Relaxed structures: Sr3ScIn12

One point defect at a time was put into Sr3ScIn12: Sr vacancy (site 1 of 2); Sr vacancy (site 2 of 2); In vacancy (site 5 of 5). The perfect cell has 32 atoms. Its lattice was held, and the atoms relaxed.

Sr3ScIn12 (P4/mmm), relaxed in r2SCAN+D3(BJ)-ATM:
{"group": "P4/mmm", "cell": {"a": 4.728, "c": 18.747}, "sites": [["In", "1c", 0.5, 0.5, 0], ["In", "1d", 0.5, 0.5, 0.5], ["In", "2h", 0.5, 0.5, 0.2521], ["In", "4i", 0, 0.5, 0.1296], ["In", "4i", 0, 0.5, 0.3876], ["Sc", "1b", 0, 0, 0.5], ["Sr", "1a", 0, 0, 0], ["Sr", "2g", 0, 0, 0.2608]]}

A neutral Sr vacancy (site 1 of 2) in Sr3ScIn12 (P4/mmm), 32-atom cell, relaxed in r2SCAN:
{"group": "I4/mmm", "cell": {"a": 6.73, "c": 37.708}, "sites": [["In", "4c", 0, 0.5, 0], ["In", "4d", 0, 0.5, 0.25], ["In", "8g", 0, 0.5, 0.1288], ["In", "16m", 0.2345, 0.2345, 0.0591], ["In", "16m", 0.2469, 0.2469, 0.3075], ["Sc", "4e", 0, 0, 0.2494], ["Sr", "2b", 0, 0, 0.5], ["Sr", "4e", 0, 0, 0.1286], ["Sr", "4e", 0, 0, 0.3751]]}

A neutral Sr vacancy (site 1 of 2) in Sr3ScIn12 (P4/mmm), 32-atom cell, relaxed in PBEsol:
{"group": "I4/mmm", "cell": {"a": 6.647, "c": 37.232}, "sites": [["In", "4c", 0, 0.5, 0], ["In", "4d", 0, 0.5, 0.25], ["In", "8g", 0, 0.5, 0.1278], ["In", "16m", 0.2365, 0.2365, 0.0598], ["In", "16m", 0.2476, 0.2476, 0.3077], ["Sc", "4e", 0, 0, 0.2496], ["Sr", "2b", 0, 0, 0.5], ["Sr", "4e", 0, 0, 0.1285], ["Sr", "4e", 0, 0, 0.3745]]}

A neutral Sr vacancy (site 1 of 2) in Sr3ScIn12 (P4/mmm), 32-atom cell, relaxed in r2SCAN+D3(BJ)-ATM:
{"group": "I4/mmm", "cell": {"a": 6.686, "c": 37.493}, "sites": [["In", "4c", 0, 0.5, 0], ["In", "4d", 0, 0.5, 0.25], ["In", "8g", 0, 0.5, 0.1286], ["In", "16m", 0.235, 0.235, 0.0592], ["In", "16m", 0.2471, 0.2471, 0.3077], ["Sc", "4e", 0, 0, 0.2495], ["Sr", "2b", 0, 0, 0.5], ["Sr", "4e", 0, 0, 0.1284], ["Sr", "4e", 0, 0, 0.3751]]}

A neutral Sr vacancy (site 2 of 2) in Sr3ScIn12 (P4/mmm), 32-atom cell, relaxed in r2SCAN:
{"group": "I4mm", "cell": {"a": 6.73, "c": 37.708}, "sites": [["In", "4b", 0, 0.5, 0.1292], ["In", "4b", 0, 0.5, 0.2478], ["In", "4b", 0, 0.5, 0.3745], ["In", "4b", 0, 0.5, 0.4964], ["In", "8c", 0.2337, 0.2337, 0.0713], ["In", "8c", 0.2376, 0.2376, 0.1891], ["In", "8c", 0.2453, 0.2453, 0.4365], ["In", "8c", 0.2474, 0.2474, 0.8039], ["Sc", "2a", 0, 0, 0.2479], ["Sc", "2a", 0, 0, 0.7461], ["Sr", "2a", 0, 0, 0.0021], ["Sr", "2a", 0, 0, 0.3681], ["Sr", "2a", 0, 0, 0.5063], ["Sr", "2a", 0, 0, 0.6305], ["Sr", "2a", 0, 0, 0.8696]]}

A neutral Sr vacancy (site 2 of 2) in Sr3ScIn12 (P4/mmm), 32-atom cell, relaxed in PBEsol:
{"group": "I4mm", "cell": {"a": 6.647, "c": 37.232}, "sites": [["In", "4b", 0, 0.5, 0.1289], ["In", "4b", 0, 0.5, 0.2479], ["In", "4b", 0, 0.5, 0.3731], ["In", "4b", 0, 0.5, 0.4991], ["In", "8c", 0.2367, 0.2367, 0.0698], ["In", "8c", 0.2386, 0.2386, 0.1892], ["In", "8c", 0.2467, 0.2467, 0.4365], ["In", "8c", 0.2481, 0.2481, 0.8047], ["Sc", "2a", 0, 0, 0.2482], ["Sc", "2a", 0, 0, 0.7468], ["Sr", "2a", 0, 0, 0.0018], ["Sr", "2a", 0, 0, 0.369], ["Sr", "2a", 0, 0, 0.5049], ["Sr", "2a", 0, 0, 0.6302], ["Sr", "2a", 0, 0, 0.8699]]}

A neutral Sr vacancy (site 2 of 2) in Sr3ScIn12 (P4/mmm), 32-atom cell, relaxed in r2SCAN+D3(BJ)-ATM:
{"group": "I4mm", "cell": {"a": 6.686, "c": 37.493}, "sites": [["In", "4b", 0, 0.5, 0.129], ["In", "4b", 0, 0.5, 0.2478], ["In", "4b", 0, 0.5, 0.3739], ["In", "4b", 0, 0.5, 0.4975], ["In", "8c", 0.2345, 0.2345, 0.0708], ["In", "8c", 0.2378, 0.2378, 0.189], ["In", "8c", 0.2458, 0.2458, 0.4366], ["In", "8c", 0.2477, 0.2477, 0.8043], ["Sc", "2a", 0, 0, 0.2479], ["Sc", "2a", 0, 0, 0.7463], ["Sr", "2a", 0, 0, 0.002], ["Sr", "2a", 0, 0, 0.3686], ["Sr", "2a", 0, 0, 0.5059], ["Sr", "2a", 0, 0, 0.6303], ["Sr", "2a", 0, 0, 0.8698]]}

A neutral In vacancy (site 5 of 5) in Sr3ScIn12 (P4/mmm), 32-atom cell, relaxed in r2SCAN:
31
Lattice="-4.7589 4.7589 0 -4.7589 -4.7589 0 0 4.7589 18.854" pbc="T T T"
In -7.122 -2.379 0.018
In -2.396 -2.379 0.018
Sr -4.759 0.019 0.01
Sr -4.759 4.739 0.01
In -4.759 -2.379 2.477
In -7.138 0 2.488
In -2.379 0 2.488
In -4.759 2.379 2.515
In -7.024 2.379 4.699
In -2.494 2.379 4.699
Sr -4.759 -0.128 5.067
Sr -4.759 4.887 5.067
In -7.138 0 7.416
In -2.379 0 7.416
In -4.759 2.379 7.389
In -7.347 2.379 9.264
In -2.171 2.379 9.264
Sc -4.759 -0.008 9.446
Sc -4.759 4.767 9.446
In -4.759 2.379 11.4
In -7.138 4.759 11.486
In -2.379 4.759 11.486
In -4.759 7.138 11.529
Sr -4.759 0.029 13.89
Sr -4.759 4.73 13.89
In -7.159 2.379 14.106
In -2.359 2.379 14.106
In -4.759 2.379 16.399
In -7.138 4.759 16.394
In -2.379 4.759 16.394
In -4.759 7.138 16.382

A neutral In vacancy (site 5 of 5) in Sr3ScIn12 (P4/mmm), 32-atom cell, relaxed in PBEsol:
31
Lattice="-4.6998 4.6998 0 -4.6998 -4.6998 0 0 4.6998 18.616" pbc="T T T"
In -7.033 -2.35 0.019
In -2.367 -2.35 0.019
Sr -4.7 0.021 0.011
Sr -4.7 4.679 0.011
In -4.7 -2.35 2.435
In -7.05 0 2.456
In -2.35 0 2.456
In -4.7 2.35 2.482
In -6.926 2.35 4.712
In -2.474 2.35 4.712
Sr -4.7 -0.138 4.979
Sr -4.7 4.838 4.979
In -7.05 0 7.284
In -2.35 0 7.284
In -4.7 2.35 7.266
In -7.26 2.35 9.144
In -2.14 2.35 9.144
Sc -4.7 0.007 9.32
Sc -4.7 4.693 9.32
In -4.7 2.35 11.287
In -7.05 4.7 11.359
In -2.35 4.7 11.359
In -4.7 7.05 11.398
Sr -4.7 0.021 13.734
Sr -4.7 4.679 13.734
In -7.061 2.35 13.874
In -2.338 2.35 13.874
In -4.7 2.35 16.197
In -7.05 4.7 16.194
In -2.35 4.7 16.194
In -4.7 7.05 16.181

A neutral In vacancy (site 5 of 5) in Sr3ScIn12 (P4/mmm), 32-atom cell, relaxed in r2SCAN+D3(BJ)-ATM:
31
Lattice="-4.7275 4.7275 0 -4.7275 -4.7275 0 0 4.7275 18.7467" pbc="T T T"
In -7.075 -2.364 0.016
In -2.38 -2.364 0.016
Sr -4.728 0.02 0.011
Sr -4.728 4.708 0.011
In -4.728 -2.364 2.458
In -7.091 0 2.473
In -2.364 0 2.473
In -4.728 2.364 2.503
In -6.973 2.364 4.705
In -2.482 2.364 4.705
Sr -4.728 -0.135 5.028
Sr -4.728 4.862 5.028
In -4.728 2.364 7.328
In -7.091 0 7.357
In -2.364 0 7.357
In -7.296 2.364 9.21
In -2.16 2.364 9.21
Sc -4.728 -0.001 9.388
Sc -4.728 4.729 9.388
In -4.728 2.364 11.355
In -7.091 4.728 11.432
In -2.364 4.728 11.432
In -4.728 7.091 11.466
Sr -4.728 0.023 13.821
Sr -4.728 4.705 13.821
In -7.106 2.364 14
In -2.349 2.364 14
In -4.728 2.364 16.307
In -7.091 4.728 16.303
In -2.364 4.728 16.303
In -4.728 7.091 16.292
